Crystal record: Ta2V3Si (P63/mmc)

The starting structure is Materials Project mp-1095672.

Method
VASP relaxed the atoms and the lattice in PBE, with PBE PAW potentials (Si, V_pv, Ta_pv), a 520 eV cutoff, Gaussian smearing of 0.1 eV and 6×6×3 k-points along the computed cell's own vectors. The spins are collinear and spin–orbit coupling is left out, so no moment has an orbital part. An atom's moment is the part within a sphere round it, so the atoms' moments needn't add up to the cell's.

Computing times, on virtual CPUs of a shared Intel Xeon server
Method | k-points | Work | Runs | Total CPU time
PBE (VASP) | 6×6×3 | 1 cell of 12 atoms, relaxed | 5 | 2.1 h
A total includes any relaxation, mostly from another method's geometry, and further runs for band edges, spin states, other properties or references, whose cells and meshes can differ.

The PBE formation energy is against the pure elements, each relaxed by the same method, and has no fitted corrections. In a test on known compounds, such values lay typically 0.05 eV per atom from measured enthalpies, and over 0.18 in one case of ten. It doesn't show whether the crystal is stable against other compounds.

Structure
The crystal is hexagonal (P63/mmc). Its 12-atom cell in JSON:
{"lattice_angstrom": [[4.9451, 0.0, 0.0], [-2.4726, 4.2826, 0.0], [0.0, 0.0, 8.3711]], "species": ["Si", "Si", "V", "V", "V", "V", "V", "V", "Ta", "Ta", "Ta", "Ta"], "fractional": [[0.0, 0.0, 0.0], [0.0, 0.0, 0.5], [0.8293, 0.6586, 0.75], [0.3414, 0.1707, 0.75], [0.8293, 0.1707, 0.75], [0.1707, 0.3414, 0.25], [0.6586, 0.8293, 0.25], [0.1707, 0.8293, 0.25], [0.6667, 0.3333, 0.4383], [0.3333, 0.6667, 0.5617], [0.3333, 0.6667, 0.9383], [0.6667, 0.3333, 0.0617]]}

Spin moments in μB, in the same order of atoms:
PBE: 0.00 0.00 0.00 0.00 0.00 0.00 0.00 0.00 0.00 0.00 0.00 0.00

Results
Property | Method and value
Net spin moment of the 12-atom cell | PBE gives 0.00 μB
Formation energy | PBE gives −0.340 eV/atom
Volume | PBE gives 14.77 Å³ per atom

In PBE the state given has no atom with a moment of 0.1 μB or more, and no gap or one of under 0.1 eV. Its spins started with sizes of 2.5 μB on V. The crystal was first relaxed from a start with parallel spins, and two other patterns of signs were then tried at that geometry. Both ended with much the same moments as the first. An order that wasn't tried may lie lower. The relaxation kept the symmetry of the atoms and their starting spins. Any distortions of under 0.02 Å were then averaged out.